Monoclinic Rb2Ni2ZnO4 from first principles

The starting structure is that of Rb2Zn3O4 (C2/c), with the Zn on one of its sites replaced by Ni.

Method
VASP relaxed the atoms and the lattice in PBE+U, with PBE PAW potentials (O, Ni_pv, Zn, Rb_sv), a 520 eV cutoff, Gaussian smearing of 0.05 eV, U = 6.2 eV on Ni d and 4×4×4 k-points along the computed cell's own vectors. r2SCAN was run once at that geometry, with no U, from the same starting spins. The spins are collinear and spin–orbit coupling is left out, so no moment has an orbital part. An atom's moment is the part within a sphere round it, so the atoms' moments needn't add up to the cell's. In a test, such moments on V to Ni lay typically 0.2 to 0.4 μB from measured ordered moments. In a test, a search of spin orders like the one below ended with antiparallel spins for three in four known antiferromagnets, and with parallel ones for seven in eight ferromagnets.

Computing times, on virtual CPUs of a shared Intel Xeon server
Method | k-points | Work | Runs | Total CPU time
PBE+U (VASP) | 4×4×4 | 1 cell of 18 atoms, relaxed | 11 | 32 h
r2SCAN (VASP) | 4×4×4 | 1 cell of 18 atoms, fixed geometry | 1 | 93 min
A total includes any relaxation, mostly from another method's geometry, and further runs for band edges, spin states, other properties or references, whose cells and meshes can differ.

The PBE+U formation energy is against the pure elements, each relaxed by the same method but with no U on Ni. It includes the fitted corrections of Wang et al. (2021) that the Materials Project uses: −0.687 eV for each O and −2.541 eV for each Ni. In a test on known compounds, such values lay typically 0.05 eV per atom from measured enthalpies, and over 0.18 in one case of ten. It doesn't show whether the crystal is stable against other compounds.

Results
Property | Method and value
Net spin moment of the 18-atom cell | PBE+U gives 0.00 μB, r2SCAN gives 0.00 μB
Formation energy | PBE+U gives −1.323 eV/atom
Volume | PBE+U gives 16.14 Å³ per atom

In PBE+U the state given has antiparallel spins that cancel, and a gap at the computed k-points. Its spins started with sizes of 3 μB on Ni. The crystal was first relaxed from a start with parallel spins, and two other patterns of signs were then tried at that geometry. The lower lay 10 meV per atom of Ni below the first state, so it was relaxed in its turn and is the one given. The first had parallel spins, with a net moment of 8.00 μB for this cell. An order that wasn't tried may lie lower. The relaxation kept the symmetry of the atoms and their starting spins. Any distortions of under 0.02 Å were then averaged out.

Structure
The crystal is monoclinic (C2/c). Its 18-atom cell in POSCAR format:
Rb2Ni2ZnO4
1.0
7.7833 -3.2779 -0.0061
7.7833 3.2779 -0.0061
-1.1755 0 5.694
O Ni Zn Rb
8 4 2 4
Direct
0.1483 0.3814 0.2022
0.6186 0.8517 0.2978
0.8517 0.6186 0.7978
0.3814 0.1483 0.7022
0.5927 0.2786 0.4581
0.7214 0.4073 0.0419
0.2786 0.5927 0.9581
0.4073 0.7214 0.5419
0.8179 0.5714 0.1005
0.4286 0.1821 0.3995
0.1821 0.4286 0.8995
0.5714 0.8179 0.6005
0.4834 0.5166 0.25
0.5166 0.4834 0.75
0.2526 0.9779 0.007
0.0221 0.7474 0.493
0.7474 0.0221 0.993
0.9779 0.2526 0.507

Spin moments in μB, in the same order of atoms:
PBE+U: 0.02 0.02 −0.02 −0.02 0.03 0.03 −0.03 −0.03 1.77 1.77 −1.77 −1.77 0.00 0.00 0.00 0.00 0.00 0.00
r2SCAN: 0.07 0.07 −0.07 −0.07 0.05 0.05 −0.05 −0.05 1.59 1.59 −1.59 −1.59 0.01 −0.01 0.00 0.00 0.00 0.00